Relaxed structures: Zr3N2O3

A uniaxial stress strained Zr3N2O3 along [001]. Positive strain is tensile. Indices refer to the conventional cell of the ordered crystal (Cmcm). The atoms and the rest of the lattice relaxed, so that the only stress is the imposed one.

Zr3N2O3 (Cmcm), relaxed in PBEsol (Quantum ESPRESSO):
{"group": "Cmcm", "cell": {"a": 4.031, "b": 10.589, "c": 10.576}, "sites": [["N", "8f", 0, 0.2989, 0.0786], ["O", "4c", 0, 0.2461, 0.75], ["O", "8f", 0, 0.0437, 0.1159], ["Zr", "4c", 0, 0.1915, 0.25], ["Zr", "8f", 0, 0.1434, 0.5575]]}

Zr3N2O3 (Cmcm), -1% uniaxial strain along [001], relaxed in PBEsol (Quantum ESPRESSO):
{"group": "Cmcm", "cell": {"a": 4.045, "b": 10.605, "c": 10.47}, "sites": [["N", "8f", 0, 0.2997, 0.078], ["O", "4c", 0, 0.2468, 0.75], ["O", "8f", 0, 0.0437, 0.1163], ["Zr", "4c", 0, 0.1919, 0.25], ["Zr", "8f", 0, 0.1434, 0.558]]}

Zr3N2O3 (Cmcm), -0.5% uniaxial strain along [001], relaxed in PBEsol (Quantum ESPRESSO):
{"group": "Cmcm", "cell": {"a": 4.038, "b": 10.597, "c": 10.523}, "sites": [["N", "8f", 0, 0.2993, 0.0783], ["O", "4c", 0, 0.2464, 0.75], ["O", "8f", 0, 0.0437, 0.1161], ["Zr", "4c", 0, 0.1917, 0.25], ["Zr", "8f", 0, 0.1434, 0.5578]]}

Zr3N2O3 (Cmcm), +0.5% uniaxial strain along [001], relaxed in PBEsol (Quantum ESPRESSO):
{"group": "Cmcm", "cell": {"a": 4.024, "b": 10.583, "c": 10.629}, "sites": [["N", "8f", 0, 0.2985, 0.0788], ["O", "4c", 0, 0.2458, 0.75], ["O", "8f", 0, 0.0437, 0.1157], ["Zr", "4c", 0, 0.1913, 0.25], ["Zr", "8f", 0, 0.1434, 0.5573]]}

Zr3N2O3 (Cmcm), +1% uniaxial strain along [001], relaxed in PBEsol (Quantum ESPRESSO):
{"group": "Cmcm", "cell": {"a": 4.017, "b": 10.576, "c": 10.682}, "sites": [["N", "8f", 0, 0.2981, 0.0791], ["O", "4c", 0, 0.2456, 0.75], ["O", "8f", 0, 0.0437, 0.1155], ["Zr", "4c", 0, 0.1911, 0.25], ["Zr", "8f", 0, 0.1434, 0.557]]}

Zr3N2O3 (Cmcm), +1% uniaxial strain along [001], other dimensions held, relaxed in PBEsol (Quantum ESPRESSO):
{"group": "Cmcm", "cell": {"a": 4.031, "b": 10.589, "c": 10.682}, "sites": [["N", "8f", 0, 0.2982, 0.079], ["O", "4c", 0, 0.246, 0.75], ["O", "8f", 0, 0.0437, 0.1154], ["Zr", "4c", 0, 0.1912, 0.25], ["Zr", "8f", 0, 0.1435, 0.557]]}
